Crystal record: RbKNb2O6 (P4mm)

RbKNb2O6 was derived from KNbO3 (Amm2) by relaxing it anew from a structure of space group P4mm, then making a 1 + 1 superlattice of K and Rb (110) planes.

Quantum ESPRESSO relaxed the cell in PBE, with GBRV 1.5 ultrasoft PBE pseudopotentials, cutoffs of 45 Ry for the orbitals and 360 Ry for the density, and Gaussian smearing of 0.02 eV. That geometry also served for the hybrid HSE06@PBE (GPAW). A copy was also relaxed with the machine-learned potential MACE-MPA-0.

Computing times, on virtual CPUs of a shared server
Method | k-points | One run
PBE (Quantum ESPRESSO) | 6×5×5 | 3.3 min on 2 CPUs
SCAN (VASP) | 6×5×5 | not given
HSE06@PBE (GPAW) | 3×3×3 | not given
MACE-MPA-0 | n/a | under 1 s on 1 CPU
One run is the wall time to compute the 10-atom cell from scratch, at fixed geometry with those k-points, plus any analysis of its bands, orbitals and charges, which differs between methods.

The cell's proportions changed by 36% as it relaxed.

The crystal is tetragonal (P4mm). Its primitive cell in JSON:
{"lattice_angstrom": [[5.515, 0.0, 0.0], [0.0, 5.4414, 0.0], [0.0, 0.0, 5.4414]], "species": ["O", "O", "O", "O", "O", "O", "Rb", "K", "Nb", "Nb"], "fractional": [[0.0362, 0.7505, 0.2505], [0.0362, 0.2495, 0.7495], [0.0362, 0.2495, 0.2505], [0.0362, 0.7505, 0.7495], [0.6199, 0.0, 0.0], [0.6199, 0.5, 0.5], [0.4374, 0.5, 0.0], [0.4197, 0.0, 0.5], [0.9445, 0.0, 0.0], [0.9445, 0.5, 0.5]]}

Property | PBE | HSE06@PBE | MACE-MPA-0
Band gap (eV) | 1.66 | 3.58 | n/a
Formation energy (eV/atom) | −2.515 | n/a | −2.556
Volume per atom (Å³) | 16.33 | n/a | 16.77
Bulk modulus (GPa) | n/a | n/a | 42

In PBE the gap is direct in this ordered cell; the valence edge is mainly O p; the conduction edge is mainly Nb d.

At 0 K, MACE-MPA-0 finds no imaginary vibration in a supercell of 80 atoms.